Relaxed structures: Mg2CdHgZnS5

In Mg2CdHgZnS5, every S atom was replaced by Se or Te. Each began in the structure of Mg2CdHgZnS5, and the atoms and the lattice relaxed within its symmetry.

Mg2CdHgZnS5 (Cm), relaxed in PBEsol (our DFT code):
{"group": "Cm", "cell": {"a": 13.246, "b": 4.005, "c": 9.831, "beta": 119.32}, "sites": [["Cd", "2a", 0.0064, 0, 0.0089], ["Hg", "2a", 0.3968, 0, 0.5898], ["Mg", "2a", 0.0941, 0.5, 0.3993], ["Mg", "2a", 0.2021, 0, 0.8064], ["S", "2a", 0.1079, 0.5, 0.656], ["S", "2a", 0.2128, 0, 0.0626], ["S", "2a", 0.2878, 0.5, 0.4248], ["S", "2a", 0.3996, 0, 0.8494], ["S", "2a", 0.4926, 0.5, 0.2559], ["Zn", "2a", 0.2999, 0.5, 0.1969]]}

Mg2CdHgZnS5 (Cm), relaxed in LDA (CP2K):
{"group": "Cm", "cell": {"a": 13.169, "b": 3.988, "c": 9.79, "beta": 119.34}, "sites": [["Cd", "2a", 0.4939, 0.5, 0.9922], ["Hg", "2a", 0.1043, 0.5, 0.4114], ["Mg", "2a", 0.2986, 0.5, 0.1922], ["Mg", "2a", 0.4053, 0, 0.5999], ["S", "2a", 0.0079, 0, 0.7451], ["S", "2a", 0.1006, 0.5, 0.152], ["S", "2a", 0.211, 0, 0.5758], ["S", "2a", 0.2859, 0.5, 0.9344], ["S", "2a", 0.3928, 0, 0.3438], ["Zn", "2a", 0.1996, 0, 0.8031]]}

Mg2CdHgZnSe5 (Cm), relaxed in r2SCAN (our DFT code):
{"group": "Cm", "cell": {"a": 13.97, "b": 4.22, "c": 10.353, "beta": 119.31}, "sites": [["Cd", "2a", 0.4939, 0.5, 0.9918], ["Hg", "2a", 0.1026, 0.5, 0.4098], ["Mg", "2a", 0.2982, 0.5, 0.1943], ["Mg", "2a", 0.4058, 0, 0.6006], ["Se", "2a", 0.0067, 0, 0.7437], ["Se", "2a", 0.1008, 0.5, 0.1505], ["Se", "2a", 0.2119, 0, 0.5738], ["Se", "2a", 0.2879, 0.5, 0.9386], ["Se", "2a", 0.3921, 0, 0.3441], ["Zn", "2a", 0.2, 0, 0.8027]]}

Mg2CdHgZnSe5 (Cm), relaxed in LDA (CP2K):
{"group": "Cm", "cell": {"a": 13.803, "b": 4.18, "c": 10.241, "beta": 119.37}, "sites": [["Cd", "2a", 0.0055, 0, 0.0071], ["Hg", "2a", 0.3963, 0, 0.5904], ["Mg", "2a", 0.0952, 0.5, 0.3987], ["Mg", "2a", 0.2015, 0, 0.8067], ["Se", "2a", 0.1064, 0.5, 0.6551], ["Se", "2a", 0.2122, 0, 0.0646], ["Se", "2a", 0.2909, 0.5, 0.4277], ["Se", "2a", 0.4004, 0, 0.8492], ["Se", "2a", 0.4919, 0.5, 0.2534], ["Zn", "2a", 0.2996, 0.5, 0.1971]]}

Mg2CdHgZnTe5 (Cm), relaxed in r2SCAN (our DFT code):
{"group": "Cm", "cell": {"a": 15.06, "b": 4.547, "c": 11.149, "beta": 119.34}, "sites": [["Cd", "2a", 0.0046, 0, 0.0046], ["Hg", "2a", 0.3975, 0, 0.5911], ["Mg", "2a", 0.0952, 0.5, 0.3983], ["Mg", "2a", 0.2018, 0, 0.8067], ["Te", "2a", 0.105, 0.5, 0.6545], ["Te", "2a", 0.2106, 0, 0.0638], ["Te", "2a", 0.2928, 0.5, 0.4322], ["Te", "2a", 0.4003, 0, 0.8482], ["Te", "2a", 0.4921, 0.5, 0.2513], ["Zn", "2a", 0.3001, 0.5, 0.1993]]}

Mg2CdHgZnTe5 (Cm), relaxed in LDA (CP2K):
{"group": "Cm", "cell": {"a": 14.881, "b": 4.493, "c": 11.011, "beta": 119.36}, "sites": [["Cd", "2a", 0.0046, 0, 0.0041], ["Hg", "2a", 0.3973, 0, 0.5918], ["Mg", "2a", 0.0957, 0.5, 0.3967], ["Mg", "2a", 0.2021, 0, 0.8078], ["Te", "2a", 0.1039, 0.5, 0.6536], ["Te", "2a", 0.2107, 0, 0.0663], ["Te", "2a", 0.2946, 0.5, 0.4333], ["Te", "2a", 0.4015, 0, 0.8485], ["Te", "2a", 0.4902, 0.5, 0.2486], ["Zn", "2a", 0.2993, 0.5, 0.1993]]}

Mg2CdHgZnSe5 (Cm), held on the lattice of Mg2CdHgZnS5, relaxed in PBEsol (our DFT code):
{"group": "Cm", "cell": {"a": 13.246, "b": 4.005, "c": 9.831, "beta": 119.32}, "sites": [["Cd", "2a", 0.493, 0.5, 0.9892], ["Hg", "2a", 0.1035, 0.5, 0.4124], ["Mg", "2a", 0.2978, 0.5, 0.1932], ["Mg", "2a", 0.4058, 0, 0.598], ["Se", "2a", 0.0061, 0, 0.7415], ["Se", "2a", 0.1003, 0.5, 0.1515], ["Se", "2a", 0.2142, 0, 0.5775], ["Se", "2a", 0.2873, 0.5, 0.9387], ["Se", "2a", 0.3909, 0, 0.3416], ["Zn", "2a", 0.2011, 0, 0.8064]]}

Mg2CdHgZnSe5 (Cm), held on the lattice of Mg2CdHgZnS5, relaxed in r2SCAN (our DFT code):
{"group": "Cm", "cell": {"a": 13.335, "b": 4.024, "c": 9.884, "beta": 119.31}, "sites": [["Cd", "2a", 0.0078, 0, 0.0123], ["Hg", "2a", 0.3969, 0, 0.588], ["Mg", "2a", 0.0941, 0.5, 0.402], ["Mg", "2a", 0.2024, 0, 0.8054], ["Se", "2a", 0.1094, 0.5, 0.6582], ["Se", "2a", 0.2128, 0, 0.0593], ["Se", "2a", 0.2846, 0.5, 0.4219], ["Se", "2a", 0.3994, 0, 0.8491], ["Se", "2a", 0.494, 0.5, 0.2603], ["Zn", "2a", 0.2986, 0.5, 0.1935]]}

Mg2CdHgZnSe5 (Cm), held on the lattice of Mg2CdHgZnS5, relaxed in LDA (CP2K):
{"group": "Cm", "cell": {"a": 13.17, "b": 3.988, "c": 9.789, "beta": 119.34}, "sites": [["Cd", "2a", 0.0062, 0, 0.0104], ["Hg", "2a", 0.3962, 0, 0.5876], ["Mg", "2a", 0.0949, 0.5, 0.4014], ["Mg", "2a", 0.2025, 0, 0.8081], ["Se", "2a", 0.1092, 0.5, 0.6581], ["Se", "2a", 0.2125, 0, 0.0624], ["Se", "2a", 0.2869, 0.5, 0.4226], ["Se", "2a", 0.4001, 0, 0.8483], ["Se", "2a", 0.4933, 0.5, 0.2581], ["Zn", "2a", 0.2983, 0.5, 0.193]]}
